Relaxed structures: Ga3Al2P4As

Biaxial strain was applied to Ga3Al2P4As in the (0001) plane. Positive strain is tensile. Indices refer to the conventional cell of the ordered crystal (R3m). The atoms and the rest of the lattice relaxed, so that the only stress is the imposed one.

Ga3Al2P4As (R3m), relaxed in HSE06 (VASP):
{"group": "R3m", "cell": {"a": 3.895, "c": 47.694}, "sites": [["Al", "3a", 0, 0, 0.3993], ["Al", "3a", 0, 0, 0], ["As", "3a", 0, 0, 0.1501], ["Ga", "3a", 0, 0, 0.2016], ["Ga", "3a", 0, 0, 0.6007], ["Ga", "3a", 0, 0, 0.7985], ["P", "3a", 0, 0, 0.3496], ["P", "3a", 0, 0, 0.551], ["P", "3a", 0, 0, 0.7488], ["P", "3a", 0, 0, 0.9503]]}

Ga3Al2P4As (R3m), relaxed in TPSS (VASP):
{"group": "R3m", "cell": {"a": 3.911, "c": 47.89}, "sites": [["Al", "3a", 0, 0, 0.0001], ["Al", "3a", 0, 0, 0.3993], ["As", "3a", 0, 0, 0.1501], ["Ga", "3a", 0, 0, 0.2016], ["Ga", "3a", 0, 0, 0.6007], ["Ga", "3a", 0, 0, 0.7984], ["P", "3a", 0, 0, 0.3496], ["P", "3a", 0, 0, 0.5511], ["P", "3a", 0, 0, 0.7487], ["P", "3a", 0, 0, 0.9504]]}

Ga3Al2P4As (R3m), relaxed in MS1 (VASP):
{"group": "R3m", "cell": {"a": 3.901, "c": 47.772}, "sites": [["Al", "3a", 0, 0, 0.6007], ["Al", "3a", 0, 0, 0.9997], ["As", "3a", 0, 0, 0.8503], ["Ga", "3a", 0, 0, 0.202], ["Ga", "3a", 0, 0, 0.3987], ["Ga", "3a", 0, 0, 0.7989], ["P", "3a", 0, 0, 0.0492], ["P", "3a", 0, 0, 0.2515], ["P", "3a", 0, 0, 0.4487], ["P", "3a", 0, 0, 0.6503]]}

Ga3Al2P4As (R3m), +0.5% biaxial strain in the (0001) plane, relaxed in HSE06 (VASP):
{"group": "R3m", "cell": {"a": 3.913, "c": 47.597}, "sites": [["Al", "3a", 0, 0, 0.6006], ["Al", "3a", 0, 0, 0.9999], ["As", "3a", 0, 0, 0.8499], ["Ga", "3a", 0, 0, 0.2015], ["Ga", "3a", 0, 0, 0.3992], ["Ga", "3a", 0, 0, 0.7984], ["P", "3a", 0, 0, 0.0497], ["P", "3a", 0, 0, 0.2512], ["P", "3a", 0, 0, 0.449], ["P", "3a", 0, 0, 0.6505]]}

Ga3Al2P4As (R3m), +0.5% biaxial strain in the (0001) plane, relaxed in PBEsol (VASP):
{"group": "R3m", "cell": {"a": 3.906, "c": 47.445}, "sites": [["Al", "3a", 0, 0, 0.3995], ["Al", "3a", 0, 0, 0], ["As", "3a", 0, 0, 0.1502], ["Ga", "3a", 0, 0, 0.2017], ["Ga", "3a", 0, 0, 0.6007], ["Ga", "3a", 0, 0, 0.7986], ["P", "3a", 0, 0, 0.3495], ["P", "3a", 0, 0, 0.551], ["P", "3a", 0, 0, 0.7489], ["P", "3a", 0, 0, 0.9501]]}

Ga3Al2P4As (R3m), +0.5% biaxial strain in the (0001) plane, relaxed in r2SCAN (VASP):
{"group": "R3m", "cell": {"a": 3.909, "c": 47.523}, "sites": [["Al", "3a", 0, 0, 0], ["Al", "3a", 0, 0, 0.3994], ["As", "3a", 0, 0, 0.1501], ["Ga", "3a", 0, 0, 0.2016], ["Ga", "3a", 0, 0, 0.6007], ["Ga", "3a", 0, 0, 0.7986], ["P", "3a", 0, 0, 0.3495], ["P", "3a", 0, 0, 0.551], ["P", "3a", 0, 0, 0.7488], ["P", "3a", 0, 0, 0.9502]]}

Ga3Al2P4As (R3m), +0.5% biaxial strain in the (0001) plane, relaxed in TPSS (VASP):
{"group": "R3m", "cell": {"a": 3.93, "c": 47.781}, "sites": [["Al", "3a", 0, 0, 0.0001], ["Al", "3a", 0, 0, 0.3994], ["As", "3a", 0, 0, 0.15], ["Ga", "3a", 0, 0, 0.2016], ["Ga", "3a", 0, 0, 0.6008], ["Ga", "3a", 0, 0, 0.7984], ["P", "3a", 0, 0, 0.3495], ["P", "3a", 0, 0, 0.551], ["P", "3a", 0, 0, 0.7486], ["P", "3a", 0, 0, 0.9504]]}

Ga3Al2P4As (R3m), +0.5% biaxial strain in the (0001) plane, relaxed in MS1 (VASP):
{"group": "R3m", "cell": {"a": 3.921, "c": 47.688}, "sites": [["Al", "3a", 0, 0, 0.0004], ["Al", "3a", 0, 0, 0.3994], ["As", "3a", 0, 0, 0.1496], ["Ga", "3a", 0, 0, 0.2012], ["Ga", "3a", 0, 0, 0.6014], ["Ga", "3a", 0, 0, 0.798], ["P", "3a", 0, 0, 0.3497], ["P", "3a", 0, 0, 0.5512], ["P", "3a", 0, 0, 0.7485], ["P", "3a", 0, 0, 0.9508]]}

Ga3Al2P4As (R3m), +1% biaxial strain in the (0001) plane, relaxed in HSE06 (VASP):
{"group": "R3m", "cell": {"a": 3.933, "c": 47.489}, "sites": [["Al", "3a", 0, 0, 0.0001], ["Al", "3a", 0, 0, 0.3994], ["As", "3a", 0, 0, 0.15], ["Ga", "3a", 0, 0, 0.2017], ["Ga", "3a", 0, 0, 0.6008], ["Ga", "3a", 0, 0, 0.7986], ["P", "3a", 0, 0, 0.3494], ["P", "3a", 0, 0, 0.5509], ["P", "3a", 0, 0, 0.7487], ["P", "3a", 0, 0, 0.9503]]}

Ga3Al2P4As (R3m), +1% biaxial strain in the (0001) plane, relaxed in PBEsol (VASP):
{"group": "R3m", "cell": {"a": 3.925, "c": 47.329}, "sites": [["Al", "3a", 0, 0, 0], ["Al", "3a", 0, 0, 0.3995], ["As", "3a", 0, 0, 0.1501], ["Ga", "3a", 0, 0, 0.2018], ["Ga", "3a", 0, 0, 0.6007], ["Ga", "3a", 0, 0, 0.7987], ["P", "3a", 0, 0, 0.3494], ["P", "3a", 0, 0, 0.5509], ["P", "3a", 0, 0, 0.7488], ["P", "3a", 0, 0, 0.95]]}

Ga3Al2P4As (R3m), +1% biaxial strain in the (0001) plane, relaxed in r2SCAN (VASP):
{"group": "R3m", "cell": {"a": 3.929, "c": 47.418}, "sites": [["Al", "3a", 0, 0, 0.0001], ["Al", "3a", 0, 0, 0.3995], ["As", "3a", 0, 0, 0.15], ["Ga", "3a", 0, 0, 0.2017], ["Ga", "3a", 0, 0, 0.6007], ["Ga", "3a", 0, 0, 0.7987], ["P", "3a", 0, 0, 0.3494], ["P", "3a", 0, 0, 0.5509], ["P", "3a", 0, 0, 0.7487], ["P", "3a", 0, 0, 0.9502]]}

Ga3Al2P4As (R3m), +1% biaxial strain in the (0001) plane, relaxed in TPSS (VASP):
{"group": "R3m", "cell": {"a": 3.95, "c": 47.676}, "sites": [["Al", "3a", 0, 0, 0.6006], ["Al", "3a", 0, 0, 0.9998], ["As", "3a", 0, 0, 0.8501], ["Ga", "3a", 0, 0, 0.2016], ["Ga", "3a", 0, 0, 0.3991], ["Ga", "3a", 0, 0, 0.7983], ["P", "3a", 0, 0, 0.0496], ["P", "3a", 0, 0, 0.2515], ["P", "3a", 0, 0, 0.449], ["P", "3a", 0, 0, 0.6505]]}

Ga3Al2P4As (R3m), +1% biaxial strain in the (0001) plane, relaxed in MS1 (VASP):
{"group": "R3m", "cell": {"a": 3.94, "c": 47.594}, "sites": [["Al", "3a", 0, 0, 0.6005], ["Al", "3a", 0, 0, 0.9995], ["As", "3a", 0, 0, 0.8505], ["Ga", "3a", 0, 0, 0.202], ["Ga", "3a", 0, 0, 0.3985], ["Ga", "3a", 0, 0, 0.7989], ["P", "3a", 0, 0, 0.0492], ["P", "3a", 0, 0, 0.2516], ["P", "3a", 0, 0, 0.4488], ["P", "3a", 0, 0, 0.6504]]}

Ga3Al2P4As (R3m), +1.5% biaxial strain in the (0001) plane, relaxed in HSE06 (VASP):
{"group": "R3m", "cell": {"a": 3.952, "c": 47.379}, "sites": [["Al", "3a", 0, 0, 0.6005], ["Al", "3a", 0, 0, 0.9998], ["As", "3a", 0, 0, 0.8501], ["Ga", "3a", 0, 0, 0.2013], ["Ga", "3a", 0, 0, 0.3991], ["Ga", "3a", 0, 0, 0.7983], ["P", "3a", 0, 0, 0.0498], ["P", "3a", 0, 0, 0.2514], ["P", "3a", 0, 0, 0.4491], ["P", "3a", 0, 0, 0.6506]]}

Ga3Al2P4As (R3m), +1.5% biaxial strain in the (0001) plane, relaxed in PBEsol (VASP):
{"group": "R3m", "cell": {"a": 3.944, "c": 47.217}, "sites": [["Al", "3a", 0, 0, 0.6004], ["Al", "3a", 0, 0, 0.9999], ["As", "3a", 0, 0, 0.85], ["Ga", "3a", 0, 0, 0.2013], ["Ga", "3a", 0, 0, 0.3992], ["Ga", "3a", 0, 0, 0.7981], ["P", "3a", 0, 0, 0.05], ["P", "3a", 0, 0, 0.2513], ["P", "3a", 0, 0, 0.4491], ["P", "3a", 0, 0, 0.6507]]}

Ga3Al2P4As (R3m), +1.5% biaxial strain in the (0001) plane, relaxed in r2SCAN (VASP):
{"group": "R3m", "cell": {"a": 3.948, "c": 47.316}, "sites": [["Al", "3a", 0, 0, 0.6004], ["Al", "3a", 0, 0, 0.9998], ["As", "3a", 0, 0, 0.8501], ["Ga", "3a", 0, 0, 0.2013], ["Ga", "3a", 0, 0, 0.3992], ["Ga", "3a", 0, 0, 0.7983], ["P", "3a", 0, 0, 0.0498], ["P", "3a", 0, 0, 0.2513], ["P", "3a", 0, 0, 0.4491], ["P", "3a", 0, 0, 0.6506]]}

Ga3Al2P4As (R3m), +1.5% biaxial strain in the (0001) plane, relaxed in TPSS (VASP):
{"group": "R3m", "cell": {"a": 3.969, "c": 47.567}, "sites": [["Al", "3a", 0, 0, 0.6005], ["Al", "3a", 0, 0, 0.9997], ["As", "3a", 0, 0, 0.8502], ["Ga", "3a", 0, 0, 0.2015], ["Ga", "3a", 0, 0, 0.399], ["Ga", "3a", 0, 0, 0.7983], ["P", "3a", 0, 0, 0.0496], ["P", "3a", 0, 0, 0.2515], ["P", "3a", 0, 0, 0.449], ["P", "3a", 0, 0, 0.6506]]}

Ga3Al2P4As (R3m), +1.5% biaxial strain in the (0001) plane, relaxed in MS1 (VASP):
{"group": "R3m", "cell": {"a": 3.96, "c": 47.51}, "sites": [["Al", "3a", 0, 0, 0.0005], ["Al", "3a", 0, 0, 0.3995], ["As", "3a", 0, 0, 0.1495], ["Ga", "3a", 0, 0, 0.2013], ["Ga", "3a", 0, 0, 0.6013], ["Ga", "3a", 0, 0, 0.7981], ["P", "3a", 0, 0, 0.3496], ["P", "3a", 0, 0, 0.5511], ["P", "3a", 0, 0, 0.7484], ["P", "3a", 0, 0, 0.9506]]}

Ga3Al2P4As (R3m), +1.5% biaxial strain in the (0001) plane, other dimensions held, relaxed in HSE06 (VASP):
{"group": "R3m", "cell": {"a": 3.952, "c": 47.673}, "sites": [["Al", "3a", 0, 0, 0.6006], ["Al", "3a", 0, 0, 0.9999], ["As", "3a", 0, 0, 0.8501], ["Ga", "3a", 0, 0, 0.2014], ["Ga", "3a", 0, 0, 0.3992], ["Ga", "3a", 0, 0, 0.7983], ["P", "3a", 0, 0, 0.0497], ["P", "3a", 0, 0, 0.2513], ["P", "3a", 0, 0, 0.4491], ["P", "3a", 0, 0, 0.6505]]}

Ga3Al2P4As (R3m), +1.5% biaxial strain in the (0001) plane, other dimensions held, relaxed in PBEsol (VASP):
{"group": "R3m", "cell": {"a": 3.944, "c": 47.563}, "sites": [["Al", "3a", 0, 0, 0.6005], ["Al", "3a", 0, 0, 0], ["As", "3a", 0, 0, 0.8499], ["Ga", "3a", 0, 0, 0.2013], ["Ga", "3a", 0, 0, 0.3993], ["Ga", "3a", 0, 0, 0.7982], ["P", "3a", 0, 0, 0.0499], ["P", "3a", 0, 0, 0.2512], ["P", "3a", 0, 0, 0.4491], ["P", "3a", 0, 0, 0.6506]]}

Ga3Al2P4As (R3m), +1.5% biaxial strain in the (0001) plane, other dimensions held, relaxed in r2SCAN (VASP):
{"group": "R3m", "cell": {"a": 3.948, "c": 47.615}, "sites": [["Al", "3a", 0, 0, 0.6005], ["Al", "3a", 0, 0, 0.9999], ["As", "3a", 0, 0, 0.85], ["Ga", "3a", 0, 0, 0.2013], ["Ga", "3a", 0, 0, 0.3992], ["Ga", "3a", 0, 0, 0.7983], ["P", "3a", 0, 0, 0.0498], ["P", "3a", 0, 0, 0.2513], ["P", "3a", 0, 0, 0.4491], ["P", "3a", 0, 0, 0.6505]]}

Ga3Al2P4As (R3m), +1.5% biaxial strain in the (0001) plane, other dimensions held, relaxed in TPSS (VASP):
{"group": "R3m", "cell": {"a": 3.969, "c": 47.89}, "sites": [["Al", "3a", 0, 0, 0.6006], ["Al", "3a", 0, 0, 0.9998], ["As", "3a", 0, 0, 0.8501], ["Ga", "3a", 0, 0, 0.2016], ["Ga", "3a", 0, 0, 0.3991], ["Ga", "3a", 0, 0, 0.7984], ["P", "3a", 0, 0, 0.0496], ["P", "3a", 0, 0, 0.2515], ["P", "3a", 0, 0, 0.449], ["P", "3a", 0, 0, 0.6505]]}

Ga3Al2P4As (R3m), +1.5% biaxial strain in the (0001) plane, other dimensions held, relaxed in MS1 (VASP):
{"group": "R3m", "cell": {"a": 3.96, "c": 47.782}, "sites": [["Al", "3a", 0, 0, 0.0004], ["Al", "3a", 0, 0, 0.3995], ["As", "3a", 0, 0, 0.1496], ["Ga", "3a", 0, 0, 0.2013], ["Ga", "3a", 0, 0, 0.6012], ["Ga", "3a", 0, 0, 0.7981], ["P", "3a", 0, 0, 0.3496], ["P", "3a", 0, 0, 0.5511], ["P", "3a", 0, 0, 0.7484], ["P", "3a", 0, 0, 0.9507]]}
